Relaxed structures: ScIn2Ga2N5

In ScIn2Ga2N5, every In atom was replaced by Al or Y. Each began in the structure of ScIn2Ga2N5, and the atoms and the lattice relaxed within its symmetry.

ScIn2Ga2N5 (R3m), relaxed in r2SCAN+D3(BJ):
{"group": "R3m", "cell": {"a": 3.362, "c": 41.497}, "sites": [["Ga", "3a", 0, 0, 0.0039], ["Ga", "3a", 0, 0, 0.3985], ["In", "3a", 0, 0, 0.1993], ["In", "3a", 0, 0, 0.6041], ["N", "3a", 0, 0, 0.0506], ["N", "3a", 0, 0, 0.2508], ["N", "3a", 0, 0, 0.4451], ["N", "3a", 0, 0, 0.6564], ["N", "3a", 0, 0, 0.8456], ["Sc", "3a", 0, 0, 0.7955]]}

ScAl2Ga2N5 (R3m), relaxed in HSE06:
{"group": "R3m", "cell": {"a": 3.189, "c": 39.371}, "sites": [["Al", "3a", 0, 0, 0.3997], ["Al", "3a", 0, 0, 0.7962], ["Ga", "3a", 0, 0, 0.0019], ["Ga", "3a", 0, 0, 0.6027], ["N", "3a", 0, 0, 0.145], ["N", "3a", 0, 0, 0.3518], ["N", "3a", 0, 0, 0.5532], ["N", "3a", 0, 0, 0.748], ["N", "3a", 0, 0, 0.9524], ["Sc", "3a", 0, 0, 0.1992]]}

ScAl2Ga2N5 (R3m), relaxed in PBEsol:
{"group": "R3m", "cell": {"a": 3.189, "c": 39.382}, "sites": [["Al", "3a", 0, 0, 0.2036], ["Al", "3a", 0, 0, 0.6003], ["Ga", "3a", 0, 0, 0.3975], ["Ga", "3a", 0, 0, 0.9982], ["N", "3a", 0, 0, 0.0477], ["N", "3a", 0, 0, 0.2519], ["N", "3a", 0, 0, 0.4468], ["N", "3a", 0, 0, 0.6483], ["N", "3a", 0, 0, 0.8549], ["Sc", "3a", 0, 0, 0.8008]]}

ScAl2Ga2N5 (R3m), relaxed in r2SCAN+D3(BJ):
{"group": "R3m", "cell": {"a": 3.179, "c": 39.307}, "sites": [["Al", "3a", 0, 0, 0.2038], ["Al", "3a", 0, 0, 0.6003], ["Ga", "3a", 0, 0, 0.3973], ["Ga", "3a", 0, 0, 0.9981], ["N", "3a", 0, 0, 0.0476], ["N", "3a", 0, 0, 0.252], ["N", "3a", 0, 0, 0.4466], ["N", "3a", 0, 0, 0.6482], ["N", "3a", 0, 0, 0.8552], ["Sc", "3a", 0, 0, 0.8009]]}

ScY2Ga2N5 (R3m), relaxed in PBEsol:
{"group": "R3m", "cell": {"a": 3.429, "c": 42.564}, "sites": [["Ga", "3a", 0, 0, 0.0063], ["Ga", "3a", 0, 0, 0.399], ["N", "3a", 0, 0, 0.052], ["N", "3a", 0, 0, 0.2505], ["N", "3a", 0, 0, 0.4447], ["N", "3a", 0, 0, 0.659], ["N", "3a", 0, 0, 0.8425], ["Sc", "3a", 0, 0, 0.7936], ["Y", "3a", 0, 0, 0.1972], ["Y", "3a", 0, 0, 0.6052]]}

ScY2Ga2N5 (R3m), relaxed in r2SCAN:
{"group": "R3m", "cell": {"a": 3.446, "c": 42.74}, "sites": [["Ga", "3a", 0, 0, 0.0066], ["Ga", "3a", 0, 0, 0.399], ["N", "3a", 0, 0, 0.052], ["N", "3a", 0, 0, 0.2506], ["N", "3a", 0, 0, 0.4444], ["N", "3a", 0, 0, 0.6593], ["N", "3a", 0, 0, 0.8423], ["Sc", "3a", 0, 0, 0.7934], ["Y", "3a", 0, 0, 0.1971], ["Y", "3a", 0, 0, 0.6054]]}

ScY2Ga2N5 (R3m), relaxed in r2SCAN+D3(BJ):
{"group": "R3m", "cell": {"a": 3.433, "c": 42.63}, "sites": [["Ga", "3a", 0, 0, 0.0066], ["Ga", "3a", 0, 0, 0.3989], ["N", "3a", 0, 0, 0.052], ["N", "3a", 0, 0, 0.2506], ["N", "3a", 0, 0, 0.4444], ["N", "3a", 0, 0, 0.6594], ["N", "3a", 0, 0, 0.8423], ["Sc", "3a", 0, 0, 0.7933], ["Y", "3a", 0, 0, 0.1971], ["Y", "3a", 0, 0, 0.6055]]}

ScY2Ga2N5 (R3m), held on the lattice of ScIn2Ga2N5, relaxed in HSE06:
{"group": "R3m", "cell": {"a": 3.369, "c": 41.508}, "sites": [["Ga", "3a", 0, 0, 0.0063], ["Ga", "3a", 0, 0, 0.3987], ["N", "3a", 0, 0, 0.0521], ["N", "3a", 0, 0, 0.2506], ["N", "3a", 0, 0, 0.4445], ["N", "3a", 0, 0, 0.6595], ["N", "3a", 0, 0, 0.8424], ["Sc", "3a", 0, 0, 0.7933], ["Y", "3a", 0, 0, 0.1972], ["Y", "3a", 0, 0, 0.6055]]}

ScY2Ga2N5 (R3m), held on the lattice of ScIn2Ga2N5, relaxed in PBEsol:
{"group": "R3m", "cell": {"a": 3.365, "c": 41.507}, "sites": [["Ga", "3a", 0, 0, 0.6014], ["Ga", "3a", 0, 0, 0.9939], ["N", "3a", 0, 0, 0.1577], ["N", "3a", 0, 0, 0.3405], ["N", "3a", 0, 0, 0.5554], ["N", "3a", 0, 0, 0.7494], ["N", "3a", 0, 0, 0.9479], ["Sc", "3a", 0, 0, 0.2067], ["Y", "3a", 0, 0, 0.3944], ["Y", "3a", 0, 0, 0.8027]]}

ScY2Ga2N5 (R3m), held on the lattice of ScIn2Ga2N5, relaxed in r2SCAN:
{"group": "R3m", "cell": {"a": 3.373, "c": 41.611}, "sites": [["Ga", "3a", 0, 0, 0.6014], ["Ga", "3a", 0, 0, 0.9937], ["N", "3a", 0, 0, 0.1578], ["N", "3a", 0, 0, 0.3402], ["N", "3a", 0, 0, 0.5557], ["N", "3a", 0, 0, 0.7493], ["N", "3a", 0, 0, 0.9479], ["Sc", "3a", 0, 0, 0.2069], ["Y", "3a", 0, 0, 0.3942], ["Y", "3a", 0, 0, 0.8028]]}

ScY2Ga2N5 (R3m), held on the lattice of ScIn2Ga2N5, relaxed in r2SCAN+D3(BJ):
{"group": "R3m", "cell": {"a": 3.362, "c": 41.498}, "sites": [["Ga", "3a", 0, 0, 0.0063], ["Ga", "3a", 0, 0, 0.3985], ["N", "3a", 0, 0, 0.0521], ["N", "3a", 0, 0, 0.2507], ["N", "3a", 0, 0, 0.4442], ["N", "3a", 0, 0, 0.6599], ["N", "3a", 0, 0, 0.8421], ["Sc", "3a", 0, 0, 0.7931], ["Y", "3a", 0, 0, 0.1972], ["Y", "3a", 0, 0, 0.6058]]}
